Relaxed structures: Ca2As2O7

Films of Ca2As2O7 with (110) faces were cut to different thicknesses. Each has the bulk's composition, and bare surfaces. The in-plane lattice was held at the bulk's, and all atoms relaxed.

Ca2As2O7 (C2/m), relaxed in HSE06:
{"group": "C2/m", "cell": {"a": 7.056, "b": 9.357, "c": 4.93, "beta": 101.64}, "sites": [["As", "4i", 0.2247, 0, 0.4082], ["Ca", "4g", 0, 0.3079, 0], ["O", "2c", 0, 0, 0.5], ["O", "4i", 0.1198, 0.5, 0.2893], ["O", "8j", 0.2323, 0.1483, 0.2234]]}

The (110) surface of Ca2As2O7 (C2/m), 5.5 Å film, relaxed in HSE06:
11
Lattice="4.9298 -0.0016 0 -0.71 5.8169 0 0 0 17.274" pbc="T T F"
O 0.826 2.361 6.497
O 2.609 4.56 6.511
Ca 4.312 0.709 7.036
As 1.888 3.318 7.333
O 2.972 2.262 8.097
O 1.047 4.121 8.637
O 4.762 0.162 9.177
As 0.206 4.925 9.941
Ca 3.423 1.714 10.238
O 1.979 0.064 10.777
O 4.416 3.681 10.763

The (110) surface of Ca2As2O7 (C2/m), 5.5 Å film, relaxed in PBEsol:
11
Lattice="4.911 0.0001 0 -0.7053 5.7926 0 0 0 17.274" pbc="T T F"
O 0.827 2.331 6.469
O 2.627 4.543 6.489
Ca 4.311 0.698 7.047
As 1.892 3.296 7.316
O 2.984 2.229 8.094
O 1.045 4.105 8.637
O 4.722 0.188 9.18
As 0.197 4.913 9.957
Ca 3.395 1.719 10.227
O 1.968 0.086 10.805
O 4.374 3.666 10.785

The (110) surface of Ca2As2O7 (C2/m), 5.5 Å film, relaxed in r2SCAN:
11
Lattice="4.9095 0.0005 0 -0.7046 5.805 0 0 0 17.274" pbc="T T F"
O 0.83 2.353 6.484
O 2.617 4.55 6.502
Ca 4.303 0.707 7.03
As 1.891 3.309 7.329
O 2.975 2.252 8.101
O 1.045 4.113 8.637
O 4.728 0.17 9.173
As 0.199 4.917 9.945
Ca 3.401 1.715 10.244
O 1.964 0.069 10.79
O 4.383 3.678 10.772

The (110) surface of Ca2As2O7 (C2/m), 11.1 Å film, relaxed in HSE06:
22
Lattice="4.9298 -0.0016 0 -0.71 5.8169 0 0 0 22.8151" pbc="T T F"
O 0.862 2.319 6.425
O 2.326 4.702 6.798
Ca 4.271 0.756 7.04
As 1.79 3.265 7.419
O 2.99 2.302 8.104
O 0.749 3.637 8.8
O 0.139 0.284 9.073
As 0.288 4.923 9.893
Ca 3.589 1.826 10.323
O 1.632 5.591 10.609
O 4.276 4.012 10.923
O 2.041 2.534 11.892
O 4.685 0.955 12.206
Ca 2.728 4.72 12.492
As 1.1 1.624 12.922
O 1.958 0.447 13.742
O 0.638 2.91 14.015
O 3.327 4.244 14.711
As 4.527 3.281 15.396
Ca 2.046 5.79 15.775
O 3.99 1.844 16.017
O 0.525 4.229 16.39

The (110) surface of Ca2As2O7 (C2/m), 11.1 Å film, relaxed in PBEsol:
22
Lattice="4.911 0.0001 0 -0.7053 5.7926 0 0 0 22.8151" pbc="T T F"
O 0.83 2.264 6.424
O 2.265 4.684 6.824
Ca 4.236 0.717 7.06
As 1.754 3.218 7.436
O 2.985 2.259 8.111
O 0.705 3.545 8.853
O 0.124 0.281 9.077
As 0.283 4.896 9.924
Ca 3.601 1.828 10.311
O 1.647 5.579 10.621
O 4.253 3.989 10.978
O 2.042 2.532 11.837
O 4.648 0.942 12.194
Ca 2.695 4.693 12.505
As 1.101 1.625 12.891
O 1.966 0.448 13.738
O 0.679 2.976 13.962
O 3.31 4.262 14.704
As -0.37 3.303 15.379
Ca 2.764 0.011 15.756
O 4.03 1.837 15.991
O 0.554 4.257 16.391

The (110) surface of Ca2As2O7 (C2/m), 11.1 Å film, relaxed in r2SCAN:
22
Lattice="4.9095 0.0005 0 -0.7046 5.805 0 0 0 22.8151" pbc="T T F"
O 0.81 2.266 6.437
O 2.224 4.675 6.841
Ca 4.21 0.699 7.046
As 1.729 3.211 7.447
O 2.959 2.264 8.108
O 0.694 3.543 8.856
O 0.13 0.255 9.07
As 0.285 4.894 9.916
Ca 3.611 1.831 10.308
O 1.649 5.572 10.594
O 4.264 4.011 10.983
O 2.03 2.525 11.832
O 4.645 0.964 12.222
Ca 2.682 4.705 12.507
As 1.099 1.641 12.899
O 1.959 0.475 13.745
O 0.69 2.992 13.959
O 3.334 4.271 14.707
As -0.344 3.324 15.368
Ca 2.788 0.031 15.769
O 4.07 1.861 15.974
O 0.574 4.269 16.378

The (110) surface of Ca2As2O7 (C2/m), 16.6 Å film, relaxed in HSE06:
33
Lattice="4.9298 -0.0016 0 -0.71 5.8169 0 0 0 28.3563" pbc="T T F"
O 0.877 2.307 6.416
O 2.345 4.687 6.776
Ca 4.285 0.743 7.023
As 1.809 3.254 7.406
O 3.008 2.288 8.092
O 0.788 3.627 8.798
O 0.137 0.257 9.052
As 0.29 4.908 9.883
Ca 3.557 1.813 10.319
O 1.63 5.585 10.602
O 4.285 3.967 10.893
O 2.044 2.559 12.049
O 4.777 0.856 12.054
Ca 2.787 4.733 12.478
As 1.106 1.5 12.927
O 2.026 0.346 13.701
O 0.34 2.426 14.178
O 3.583 4.505 14.655
As 4.504 3.351 15.429
Ca 2.822 0.118 15.879
O 3.566 2.292 16.307
O 0.833 3.995 16.303
O 1.324 0.884 17.463
O 3.269 5.083 17.754
Ca 2.053 3.038 18.037
As -0.321 5.761 18.474
O 0.542 4.596 19.304
O -0.109 1.226 19.558
O 2.601 2.563 20.264
As 3.8 1.597 20.951
Ca 1.325 4.108 21.333
O 3.264 0.164 21.58
O -0.198 2.546 21.94

The (110) surface of Ca2As2O7 (C2/m), 16.6 Å film, relaxed in PBEsol:
33
Lattice="4.911 0.0001 0 -0.7053 5.7926 0 0 0 28.3563" pbc="T T F"
O 0.891 2.286 6.415
O 2.325 4.704 6.804
Ca 4.294 0.741 7.045
As 1.816 3.242 7.424
O 3.044 2.279 8.102
O 0.789 3.558 8.855
O 0.141 0.27 9.065
As 0.303 4.895 9.918
Ca 3.563 1.819 10.317
O 1.658 5.584 10.63
O 4.278 3.943 10.941
O 4.76 0.837 12.027
O 2.062 2.559 12.031
Ca 2.785 4.712 12.491
As 1.116 1.487 12.912
O 2.035 0.321 13.699
O 0.339 2.416 14.178
O 3.555 4.512 14.657
As 4.474 3.346 15.445
Ca 2.805 0.121 15.865
O 3.527 2.274 16.325
O 0.83 3.996 16.329
O 1.311 0.89 17.415
O 3.226 5.041 17.726
Ca 2.027 3.014 18.039
As -0.329 5.731 18.438
O 0.537 4.563 19.292
O -0.11 1.275 19.501
O 2.545 2.554 20.254
As 3.774 1.591 20.932
Ca 1.296 4.092 21.311
O 3.264 0.129 21.552
O -0.212 2.547 21.941

The (110) surface of Ca2As2O7 (C2/m), 16.6 Å film, relaxed in r2SCAN:
33
Lattice="4.9095 0.0005 0 -0.7046 5.805 0 0 0 28.3563" pbc="T T F"
O 0.88 2.291 6.415
O 2.292 4.699 6.809
Ca 4.277 0.727 7.021
As 1.799 3.239 7.422
O 3.026 2.287 8.087
O 0.785 3.558 8.845
O 0.143 0.24 9.049
As 0.3 4.886 9.9
Ca 3.557 1.812 10.31
O 1.648 5.573 10.603
O 4.279 3.954 10.928
O 4.751 0.847 12.044
O 2.045 2.551 12.036
Ca 2.775 4.716 12.488
As 1.103 1.492 12.919
O 2.02 0.332 13.698
O 0.339 2.422 14.178
O 3.568 4.511 14.659
As 4.485 3.352 15.438
Ca 2.813 0.127 15.868
O 3.543 2.293 16.32
O 0.837 3.997 16.312
O 1.309 0.89 17.428
O 3.236 5.076 17.753
Ca 2.031 3.031 18.046
As -0.326 5.763 18.456
O 0.536 4.603 19.307
O -0.106 1.285 19.512
O 2.562 2.557 20.27
As 3.79 1.605 20.934
Ca 1.311 4.117 21.335
O 3.296 0.145 21.547
O -0.201 2.552 21.941
